Relaxed structures: In3GaSe3S

In In3GaSe3S, one S atom in 4 was replaced by P, As or Te. All runs used one cell of 32 atoms, in which the atoms and the lattice relaxed.

In3GaSe3S (P3m1), relaxed in PBE+D3(BJ) (VASP):
{"group": "P3m1", "cell": {"a": 3.923, "c": 16.556}, "sites": [["Ga", "1a", 0, 0, 0.1683], ["In", "1a", 0, 0, 0.3266], ["In", "1c", "2/3", "1/3", 0.662], ["In", "1c", "2/3", "1/3", 0.8306], ["S", "1a", 0, 0, 0.5919], ["Se", "1a", 0, 0, 0.9121], ["Se", "1c", "2/3", "1/3", 0.1006], ["Se", "1c", "2/3", "1/3", 0.4078]]}

P substituting for S in In3GaSe3S (P3m1), 1 in 4, spin-polarized, relaxed in PBE+D3(BJ) (VASP):
{"group": "P3m1", "cell": {"a": 7.893, "c": 16.266}, "sites": [["Ga", "1c", "2/3", "1/3", 0.1671], ["Ga", "3d", 0.167, 0.334, 0.1678], ["In", "1a", 0, 0, 0.6609], ["In", "1a", 0, 0, 0.8325], ["In", "1c", "2/3", "1/3", 0.3282], ["In", "3d", 0.0014, 0.5007, 0.8298], ["In", "3d", 0.167, 0.334, 0.3295], ["In", "3d", 0.5065, 0.0131, 0.6575], ["P", "1c", "2/3", "1/3", 0.5817], ["S", "3d", 0.1671, 0.3342, 0.5936], ["Se", "1a", 0, 0, 0.1006], ["Se", "1a", 0, 0, 0.4102], ["Se", "1c", "2/3", "1/3", 0.9121], ["Se", "3d", 0.0003, 0.5001, 0.0998], ["Se", "3d", 0.1672, 0.3344, 0.9138], ["Se", "3d", 0.5008, 0.0017, 0.4105]]}

As substituting for S in In3GaSe3S (P3m1), 1 in 4, spin-polarized, relaxed in PBE+D3(BJ) (VASP):
{"group": "P3m1", "cell": {"a": 7.91, "c": 16.306}, "sites": [["As", "1c", "2/3", "1/3", 0.5761], ["Ga", "1c", "2/3", "1/3", 0.1662], ["Ga", "3d", 0.1669, 0.3338, 0.1675], ["In", "1a", 0, 0, 0.6615], ["In", "1a", 0, 0, 0.8327], ["In", "1c", "2/3", "1/3", 0.3268], ["In", "3d", 0.0017, 0.5008, 0.831], ["In", "3d", 0.1668, 0.3335, 0.3289], ["In", "3d", 0.5051, 0.0101, 0.6591], ["S", "3d", 0.1672, 0.3343, 0.5949], ["Se", "1a", 0, 0, 0.1006], ["Se", "1a", 0, 0, 0.4096], ["Se", "1c", "2/3", "1/3", 0.9125], ["Se", "3d", 0.0006, 0.5003, 0.0998], ["Se", "3d", 0.1668, 0.3337, 0.9143], ["Se", "3d", 0.5009, 0.0019, 0.4091]]}

Te substituting for S in In3GaSe3S (P3m1), 1 in 4, relaxed in PBE+D3(BJ) (VASP):
{"group": "P3m1", "cell": {"a": 7.893, "c": 16.762}, "sites": [["Ga", "1c", "2/3", "1/3", 0.1663], ["Ga", "3d", 0.1661, 0.3323, 0.1662], ["In", "1a", 0, 0, 0.6662], ["In", "1a", 0, 0, 0.8332], ["In", "1c", "2/3", "1/3", 0.3228], ["In", "3d", 0.002, 0.501, 0.8346], ["In", "3d", 0.0072, 0.5036, 0.6684], ["In", "3d", 0.1656, 0.3312, 0.3227], ["S", "3d", 0.167, 0.334, 0.5984], ["Se", "1a", 0, 0, 0.0995], ["Se", "1a", 0, 0, 0.4041], ["Se", "1c", "2/3", "1/3", 0.913], ["Se", "3d", 0.0001, 0.5, 0.1003], ["Se", "3d", 0.0016, 0.5008, 0.4018], ["Se", "3d", 0.166, 0.332, 0.9144], ["Te", "1c", "2/3", "1/3", 0.575]]}

Te substituting for S in In3GaSe3S (P3m1), 1 in 4, relaxed in r2SCAN+rVV10 (VASP):
{"group": "P3m1", "cell": {"a": 7.869, "c": 16.955}, "sites": [["Ga", "1c", "2/3", "1/3", 0.1678], ["Ga", "3d", 0.1663, 0.3325, 0.1675], ["In", "1a", 0, 0, 0.6676], ["In", "1a", 0, 0, 0.8324], ["In", "1c", "2/3", "1/3", 0.322], ["In", "3d", 0.0017, 0.5008, 0.8333], ["In", "3d", 0.007, 0.5035, 0.6692], ["In", "3d", 0.1658, 0.3315, 0.3217], ["S", "3d", 0.1669, 0.3338, 0.6011], ["Se", "1a", 0, 0, 0.1028], ["Se", "1a", 0, 0, 0.4008], ["Se", "1c", "2/3", "1/3", 0.91], ["Se", "3d", 0.0016, 0.5008, 0.3989], ["Se", "3d", 0.1661, 0.3323, 0.9113], ["Se", "3d", 0.5, 0, 0.1035], ["Te", "1c", "2/3", "1/3", 0.5775]]}
